Relaxed structures: Sn2Ge6S3Se5

In a sheet of Sn2Ge6S3Se5, a fraction x of the Sn atoms was replaced by Pb. Every composition used one cell of 16 atoms with 2 of these sites, and the atoms and the in-plane lattice relaxed.

A sheet of Sn2Ge6S3Se5, relaxed in PBE (VASP):
16
Lattice="3.9388 0 0 0 8.7542 0 0 0 21.4246" pbc="T T F"
Ge 0 8.26 6.484
Se 1.969 6.514 6.563
Ge 0 3.808 6.663
S 1.969 2.206 6.76
S 0 4.207 9.043
Se 0 8.753 8.99
Ge 1.969 1.759 9.124
Sn 1.969 6.005 9.29
Sn 0 7.04 12.144
Se 1.969 0.247 12.339
Ge 0 2.763 12.449
S 1.969 4.366 12.572
Ge 1.969 0.493 14.88
Ge 1.969 4.855 14.936
Se 0 6.605 14.872
Se 0 2.257 14.962

A sheet of Sn2Ge6S3Se5, relaxed in r2SCAN (VASP) (doubtful: it relaxed to a cell whose proportions differ from the given one's by over 8%):
16
Lattice="3.81 0 0 0 9.2113 0 0 0 21.4246" pbc="T T F"
Ge 0 8.691 6.516
Ge 0 3.984 6.718
Se 1.905 6.971 6.678
S 1.905 2.411 6.94
Se 0 0.079 8.996
S 0 4.543 9.046
Ge 1.905 1.801 9.259
Sn 1.905 6.31 9.352
Sn 0 7.43 12.088
Ge 0 2.939 12.293
Se 1.905 0.138 12.375
S 1.905 4.516 12.54
Se 0 2.302 14.769
Se 0 6.811 14.751
Ge 1.905 0.572 14.863
Ge 1.905 5.092 14.888

A sheet of Sn2Ge6S3Se5, relaxed in LDA (CP2K):
16
Lattice="3.8645 0 0 0 8.3233 0 0 0 21.4246" pbc="T T F"
Se 1.932 6.208 6.734
Ge 0 7.946 6.689
Ge 0 3.682 6.868
S 1.932 2.097 6.965
Se 0 0.028 9.159
S 0 3.993 9.219
Ge 1.932 1.747 9.314
Sn 1.932 5.771 9.421
Sn 0 6.619 12.053
Se 1.932 0.222 12.213
Ge 0 2.558 12.225
S 1.932 4.14 12.351
Ge 1.932 0.413 14.696
Se 0 2.152 14.734
Ge 1.932 4.527 14.701
Se 0 6.262 14.731

A sheet of SnPbGe6S3Se5, relaxed in PBE (VASP):
16
Lattice="3.9663 0 0 0 8.7058 0 0 0 21.2902" pbc="T T F"
Se 1.983 6.351 6.384
Ge 0 8.089 6.358
S 1.983 2.061 6.605
Ge 0 3.673 6.596
Se 0 8.594 8.876
Ge 1.983 1.674 8.964
S 0 3.956 8.989
Pb 1.983 5.892 9.207
Sn 0 7.134 12.164
Se 1.983 0.38 12.334
Ge 0 2.857 12.474
S 1.983 4.459 12.575
Ge 1.983 0.61 14.882
Ge 1.983 4.949 14.931
Se 0 6.704 14.883
Se 0 2.369 14.992

A sheet of SnPbGe6S3Se5, relaxed in r2SCAN (VASP) (doubtful: it relaxed to a cell whose proportions differ from the given one's by over 8%):
16
Lattice="3.8473 0 0 0 9.1347 0 0 0 21.2902" pbc="T T F"
Ge 0 8.587 6.402
Se 1.924 6.877 6.514
Ge 0 3.919 6.702
S 1.924 2.328 6.839
Se 0 0.03 8.904
S 0 4.356 9.035
Ge 1.924 1.768 9.144
Pb 1.924 6.265 9.295
Sn 0 7.431 12.095
Ge 0 2.95 12.245
Se 1.924 0.191 12.368
S 1.924 4.521 12.497
Se 0 2.341 14.745
Se 0 6.795 14.729
Ge 1.924 5.073 14.841
Ge 1.924 0.623 14.858

A sheet of SnPbGe6S3Se5, relaxed in LDA (CP2K):
16
Lattice="3.884 0 0 0 8.3111 0 0 0 21.2902" pbc="T T F"
Se 1.942 6.171 6.603
Ge 0 7.901 6.602
Ge 0 3.657 6.832
S 1.942 2.065 6.87
Se 0 0.013 9.08
Ge 1.942 1.744 9.211
S 0 3.885 9.188
Pb 1.942 5.764 9.359
Sn 0 6.648 12.053
Se 1.942 0.25 12.175
Ge 0 2.585 12.183
S 1.942 4.159 12.317
Ge 1.942 0.444 14.661
Se 0 2.177 14.702
Ge 1.942 4.538 14.665
Se 0 6.278 14.713

A sheet of Pb2Ge6S3Se5, relaxed in PBE (VASP):
16
Lattice="4.0053 0 0 0 8.5868 0 0 0 21.3165" pbc="T T F"
Se 2.003 5.899 6.263
Ge 0 7.64 6.296
S 2.003 1.655 6.477
Ge 0 3.264 6.481
Se 0 8.115 8.823
Ge 2.003 1.331 8.851
S 0 3.531 8.878
Pb 2.003 5.473 9.075
Pb 0 7.31 12.285
Se 2.003 0.819 12.37
Ge 0 3.124 12.646
S 2.003 4.768 12.703
Ge 2.003 0.931 14.93
Se 0 2.695 15.149
Ge 2.003 5.246 15.084
Se 0 6.998 15.117

A sheet of Pb2Ge6S3Se5, relaxed in r2SCAN (VASP):
16
Lattice="3.8998 0 0 0 8.9543 0 0 0 21.3165" pbc="T T F"
Ge 0 8.398 6.379
Se 1.95 6.688 6.466
Ge 0 3.797 6.63
S 1.95 2.22 6.771
Se 0 8.933 8.876
S 0 4.215 8.968
Ge 1.95 1.715 9.097
Pb 1.95 6.099 9.222
Pb 0 7.246 12.136
Se 1.95 0.32 12.342
Ge 0 2.911 12.387
S 1.95 4.5 12.603
Ge 1.95 0.608 14.838
Se 0 2.337 14.853
Se 0 6.733 14.896
Ge 1.95 5.025 14.965

A sheet of Pb2Ge6S3Se5, relaxed in LDA (CP2K):
16
Lattice="3.9047 0 0 0 8.2778 0 0 0 21.3165" pbc="T T F"
Se 1.952 6.114 6.576
Ge 0 7.848 6.592
S 1.952 2.016 6.844
Ge 0 3.603 6.809
Se 0 8.255 9.069
Ge 1.952 1.706 9.194
S 0 3.836 9.167
Pb 1.952 5.705 9.313
Pb 0 6.618 12.078
Se 1.952 0.345 12.171
Ge 0 2.579 12.268
S 1.952 4.168 12.374
Ge 1.952 0.463 14.662
Ge 1.952 4.565 14.729
Se 0 2.202 14.771
Se 0 6.299 14.811
